Crystal record: CrTa4NbC6 (P2/m)

The starting structure is that of TaC (Fm-3m), with 1/6 of the Ta replaced by Cr and 1/6 of the Ta replaced by Nb in one ordered arrangement.

How was it computed?
Structure relaxed by r2SCAN in our DFT code. Relaxed separately: the hybrid HSE06 (our DFT code) and PBEsol (our DFT code).

Computing times, on virtual CPUs of a shared AMD EPYC server
Method | k-points | One run
r2SCAN (our DFT code) | 6×10×4 | 2 min on 1 CPU
PBEsol (our DFT code) | 6×10×4 | 79 s on 1 CPU
MS1 (VASP) | 6×10×4 | not given
r2SCAN+rVV10 (our DFT code) | 6×10×4 | 50 s on 2 CPUs
HSE06 (our DFT code) | 6×10×4 | 69 s on 8 CPUs
HISS (our DFT code) | 6×10×4 | 75 s on 8 CPUs
PBEsol+DMFT (w2dynamics) | 12×6×4 | not given
One run is the wall time to compute the 12-atom cell from scratch, at fixed geometry with those k-points, plus any analysis of its bands, orbitals and charges, which differs between methods. DMFT's k-points and times are for primitive cells, which can have fewer atoms, and one run covers its bands and all the iterations of its loop.

r2SCAN tends to overstate a metal's moments. The formation energy's elemental references include diamond-cubic C. HSE06 tends to make a metal's bands too wide and its moments too large, so a GGA is often nearer to measurement. Bulk CrTa4NbC6 was computed with parallel spins. At its relaxed geometry under PBEsol, the lower of two antiparallel starts ends within 15 meV per magnetic atom, so the true order is left open. That test may not hold for r2SCAN, which finds much larger moments.

Where are the atoms?
The crystal is monoclinic (P2/m). Its primitive cell in fractional coordinates:
a, b, c = 5.42, 3.143, 7.675 Å; α, β, γ = 90°, 89.99°, 90°
C 0.328 0 0.6655
C 0.8372 0.5 0.6635
C 0.672 0 0.3345
C 0.5 0.5 0
C 0.1628 0.5 0.3365
C 0 0 0
Cr 0 0 0.5
Nb 0.5 0.5 0.5
Ta 0.6699 0 0.8373
Ta 0.1654 0.5 0.8268
Ta 0.8346 0.5 0.1732
Ta 0.3301 0 0.1627

What is known of its stability?
At 0 K, PBEsol finds no imaginary vibration at the zone centre, though the machine-learned potential PET-OMat-S finds it unstable, with imaginary vibration at the zone centre (down to 49i cm⁻¹).

What does the calculation predict?
Property | r2SCAN | HSE06 | PBEsol
Formation energy (eV/atom) | −0.598 | −0.582 | −0.512
Spin moment per atom (μB) | 0.19 | 0.21 | 0.13
Volume per atom (Å³) | 10.90 | 10.81 | 10.61
Bulk modulus (GPa) | 307 | n/a | 315

It has no band gap in r2SCAN, and the states at the Fermi level are mainly Ta d and C p. It has none in HSE06 or HISS either. Dynamical mean-field theory (PBEsol+DMFT in w2dynamics; U = 4.5 eV and J = 0.7 eV on Cr d; U = 3 eV and J = 0.48 eV on Nb d) describes the paramagnet at 600 K. Such results depend on U and J. The paramagnet is a bad metal, in which d electrons of Cr scatter too strongly to form quasiparticles, so it has no mass enhancement. It has unscreened d moments of up to 1.5 μB.